Relaxed structures: NbNiGe

Films of NbNiGe with (010) faces were cut to different thicknesses. Each has the bulk's composition, and bare surfaces. The in-plane lattice was held at the bulk's, and all atoms relaxed.

NbNiGe (Pnma), relaxed in r2SCAN+rVV10:
{"group": "Pnma", "cell": {"a": 6.278, "b": 3.747, "c": 7.152}, "sites": [["Ge", "4c", 0.2177, 0.75, 0.6155], ["Nb", "4c", 0.0169, 0.25, 0.8229], ["Ni", "4c", 0.1587, 0.25, 0.4299]]}

The (010) surface of NbNiGe (Pnma), 3.7 Å film, relaxed in r2SCAN:
12
Lattice="7.1723 0 0 0 6.2965 0 0 0 14.8739" pbc="T T F"
Ge 3.888 1.34 6.217
Ge 6.871 4.489 6.217
Ni 6.773 2.026 6.358
Ni 3.986 5.174 6.358
Nb 1.553 0.015 7.048
Nb 2.033 3.163 7.048
Nb 5.14 3.133 7.826
Nb 5.619 6.282 7.826
Ni 3.186 1.123 8.516
Ni 0.4 4.271 8.516
Ge 0.301 1.808 8.657
Ge 3.285 4.956 8.657

The (010) surface of NbNiGe (Pnma), 3.7 Å film, relaxed in PBEsol:
12
Lattice="7.1355 0 0 0 6.2461 0 0 0 14.8739" pbc="T T F"
Ge 3.884 1.317 6.22
Ge 6.819 4.44 6.22
Ni 6.737 1.98 6.368
Ni 3.966 5.103 6.368
Nb 1.541 0.017 7.026
Nb 2.027 3.14 7.026
Nb 5.109 3.106 7.848
Nb 5.595 6.229 7.848
Ni 3.17 1.143 8.506
Ni 0.398 4.266 8.506
Ge 0.316 1.806 8.654
Ge 3.251 4.929 8.654

The (010) surface of NbNiGe (Pnma), 3.7 Å film, relaxed in r2SCAN+rVV10:
12
Lattice="7.1497 0 0 0 6.2777 0 0 0 14.8739" pbc="T T F"
Ge 3.884 1.334 6.217
Ge 6.84 4.473 6.217
Ni 6.746 2.014 6.361
Ni 3.978 5.152 6.361
Nb 1.549 0.019 7.035
Nb 2.026 3.158 7.035
Nb 5.124 3.12 7.838
Nb 5.601 6.259 7.838
Ni 3.171 1.125 8.513
Ni 0.403 4.264 8.513
Ge 0.31 1.805 8.657
Ge 3.265 4.944 8.657

The (010) surface of NbNiGe (Pnma), 5.6 Å film, relaxed in r2SCAN:
18
Lattice="7.1723 0 0 0 6.2965 0 0 0 16.7477" pbc="T T F"
Ge 4.123 1.429 6.219
Ge 6.635 4.577 6.219
Ni 6.447 2.226 6.547
Ni 4.312 5.374 6.547
Nb 1.997 3.078 6.666
Nb 1.589 6.226 6.666
Ni 3.168 0.986 8.374
Ge 0.605 1.672 8.374
Nb 4.947 3.039 8.374
Ni 0.418 4.134 8.374
Ge 2.982 4.82 8.374
Nb 5.811 6.187 8.374
Nb 1.997 3.078 10.082
Nb 1.589 6.226 10.082
Ni 6.447 2.226 10.2
Ni 4.312 5.374 10.2
Ge 4.123 1.429 10.529
Ge 6.635 4.577 10.529

The (010) surface of NbNiGe (Pnma), 5.6 Å film, relaxed in PBEsol:
18
Lattice="7.1355 0 0 0 6.2461 0 0 0 16.7477" pbc="T T F"
Ge 4.115 1.411 6.232
Ge 6.588 4.534 6.232
Ni 6.431 2.175 6.545
Ni 4.273 5.298 6.545
Nb 2.006 3.059 6.676
Nb 1.562 6.183 6.676
Ni 3.154 0.999 8.374
Ge 0.617 1.678 8.374
Nb 4.921 3.039 8.374
Ni 0.414 4.122 8.374
Ge 2.95 4.801 8.374
Nb 5.782 6.162 8.374
Nb 2.006 3.059 10.072
Nb 1.562 6.183 10.072
Ni 6.431 2.175 10.202
Ni 4.273 5.298 10.202
Ge 4.115 1.411 10.516
Ge 6.588 4.534 10.516

The (010) surface of NbNiGe (Pnma), 5.6 Å film, relaxed in r2SCAN+rVV10:
18
Lattice="7.1497 0 0 0 6.2777 0 0 0 16.7477" pbc="T T F"
Ge 4.114 1.423 6.223
Ge 6.61 4.562 6.223
Ni 6.432 2.211 6.546
Ni 4.293 5.349 6.546
Nb 1.993 3.072 6.663
Nb 1.582 6.211 6.663
Ni 3.155 0.987 8.374
Ge 0.606 1.671 8.374
Nb 4.935 3.035 8.374
Ni 0.42 4.126 8.374
Ge 2.969 4.81 8.374
Nb 5.789 6.174 8.374
Nb 1.993 3.072 10.085
Nb 1.582 6.211 10.085
Ni 6.432 2.211 10.202
Ni 4.293 5.349 10.202
Ge 4.114 1.423 10.524
Ge 6.61 4.562 10.524

The (010) surface of NbNiGe (Pnma), 7.5 Å film, relaxed in r2SCAN:
24
Lattice="7.1723 0 0 0 6.2965 0 0 0 18.6216" pbc="T T F"
Ge 4.19 1.426 6.281
Ge 6.569 4.575 6.281
Nb 2.093 3.064 6.618
Nb 1.493 6.213 6.618
Ni 6.62 2.201 6.682
Ni 4.139 5.349 6.682
Nb 5.907 0.105 8.178
Nb 4.852 3.253 8.178
Ni 3.121 0.929 8.389
Ni 0.465 4.077 8.389
Ge 0.882 1.696 8.466
Ge 2.704 4.844 8.466
Ge 4.468 1.453 10.156
Ni 6.708 2.219 10.233
Ge 6.291 4.601 10.156
Ni 4.051 5.367 10.233
Nb 2.32 3.043 10.444
Nb 1.266 6.191 10.444
Ni 3.034 0.948 11.939
Ni 0.552 4.096 11.939
Nb 5.679 0.084 12.004
Nb 5.079 3.232 12.004
Ge 0.604 1.722 12.34
Ge 2.982 4.87 12.34

The (010) surface of NbNiGe (Pnma), 7.5 Å film, relaxed in PBEsol:
24
Lattice="7.1355 0 0 0 6.2461 0 0 0 18.6216" pbc="T T F"
Ge 4.199 1.429 6.288
Ge 6.505 4.552 6.288
Nb 2.099 3.042 6.631
Nb 1.468 6.165 6.631
Ni 6.598 2.185 6.68
Ni 4.105 5.308 6.68
Nb 5.877 0.112 8.208
Nb 4.826 3.235 8.208
Ni 3.117 0.94 8.378
Ni 0.45 4.063 8.378
Ge 0.881 1.693 8.466
Ge 2.686 4.816 8.466
Ge 4.449 1.43 10.156
Ni 6.685 2.183 10.243
Ge 6.254 4.553 10.156
Ni 4.018 5.306 10.243
Nb 2.309 3.011 10.413
Nb 1.259 6.134 10.413
Ni 3.031 0.938 11.942
Ni 0.537 4.061 11.942
Nb 5.667 0.081 11.991
Nb 5.036 3.204 11.991
Ge 0.631 1.695 12.333
Ge 2.937 4.818 12.333

The (010) surface of NbNiGe (Pnma), 7.5 Å film, relaxed in r2SCAN+rVV10:
24
Lattice="7.1497 0 0 0 6.2777 0 0 0 18.6216" pbc="T T F"
Ge 4.181 1.424 6.284
Ge 6.544 4.563 6.284
Nb 2.085 3.059 6.617
Nb 1.49 6.198 6.617
Ni 6.602 2.193 6.681
Ni 4.122 5.332 6.681
Nb 5.884 0.105 8.186
Nb 4.84 3.244 8.186
Ni 3.113 0.928 8.389
Ni 0.462 4.067 8.389
Ge 0.878 1.692 8.465
Ge 2.697 4.831 8.465
Ge 4.453 1.447 10.156
Ni 6.688 2.211 10.233
Ge 6.272 4.586 10.156
Ni 4.036 5.349 10.233
Nb 2.309 3.034 10.436
Nb 1.266 6.173 10.436
Ni 3.028 0.946 11.941
Ni 0.547 4.085 11.941
Nb 5.66 0.08 12.005
Nb 5.064 3.219 12.005
Ge 0.606 1.715 12.337
Ge 2.969 4.854 12.337
